Relaxed structures: ZnPbF6

In ZnPbF6, every Zn atom was replaced by Ca or Cd. Each began in the structure of ZnPbF6, and the atoms and the lattice relaxed within its symmetry.

ZnPbF6 (R-3), relaxed in LDA (CP2K):
{"group": "R-3", "cell": {"a": 4.955, "c": 14.119}, "sites": [["F", "18f", 0.0007, 0.3265, 0.5825], ["Pb", "3a", 0, 0, 0], ["Zn", "3b", 0, 0, 0.5]]}

CaPbF6 (R-3), relaxed in LDA (CP2K) (doubtful: it relaxed to a cell whose proportions differ from the given one's by over 8%):
{"group": "R-3", "cell": {"a": 5.106, "c": 15.518}, "sites": [["Ca", "3b", 0, 0, 0.5], ["F", "18f", 0.0052, 0.3226, 0.9218], ["Pb", "3a", 0, 0, 0]]}

CdPbF6 (R-3), relaxed in LDA (CP2K):
{"group": "R-3", "cell": {"a": 5.058, "c": 15.194}, "sites": [["Cd", "3b", 0, 0, 0.5], ["F", "18f", 0.0003, 0.3488, 0.4124], ["Pb", "3a", 0, 0, 0]]}

CdPbF6 (R-3), held on the lattice of ZnPbF6, relaxed in r2SCAN (our DFT code):
{"group": "R-3", "cell": {"a": 5.172, "c": 14.323}, "sites": [["Cd", "3b", 0, 0, 0.5], ["F", "18f", 0.0066, 0.3566, 0.4149], ["Pb", "3a", 0, 0, 0]]}

CdPbF6 (R-3), held on the lattice of ZnPbF6, relaxed in PBEsol (our DFT code):
{"group": "R-3", "cell": {"a": 5.275, "c": 14.24}, "sites": [["Cd", "3b", 0, 0, 0.5], ["F", "18f", 0.0011, 0.3489, 0.5847], ["Pb", "3a", 0, 0, 0]]}

CdPbF6 (R-3), held on the lattice of ZnPbF6, relaxed in LDA (CP2K):
{"group": "R-3", "cell": {"a": 4.955, "c": 14.118}, "sites": [["Cd", "3b", 0, 0, 0.5], ["F", "18f", 0.0214, 0.3117, 0.7481], ["Pb", "3a", 0, 0, 0]]}
